Relaxed structures: TiSnS2Se2

Sheets with different numbers of (100) layers were taken from layered TiSnS2Se2, stacked as in the bulk. Indices refer to the conventional cell of the ordered crystal (P2/m). Each sheet stands free in vacuum, and its atoms and in-plane lattice relaxed.

A sheet of TiSnS2Se2 (P2/m), 1 layer, relaxed in PBE+D3(BJ) (VASP):
6
Lattice="3.5159 0 0 0 6.4067 0 0 0 16.1575" pbc="T T F"
Se 0 2.217 6.471
S 1.758 5.187 6.656
Sn 0 0 8.079
Ti 1.758 3.203 8.079
S 1.758 1.219 9.501
Se 0 4.19 9.687

A sheet of TiSnS2Se2 (P2/m), 2 layers, relaxed in PBE+D3(BJ) (VASP):
12
Lattice="3.5171 0 0 0 6.4025 0 0 0 21.9469" pbc="T T F"
Se 0 2.233 6.427
S 1.759 5.119 6.586
Sn 0 6.401 7.931
Ti 1.759 3.177 8.121
S 1.759 1.153 9.425
Se 0 4.204 9.636
Se 0 2.079 12.31
S 1.759 5.131 12.522
Ti 1.759 3.106 13.826
Sn 0 6.285 14.016
S 1.759 1.164 15.361
Se 0 4.05 15.52
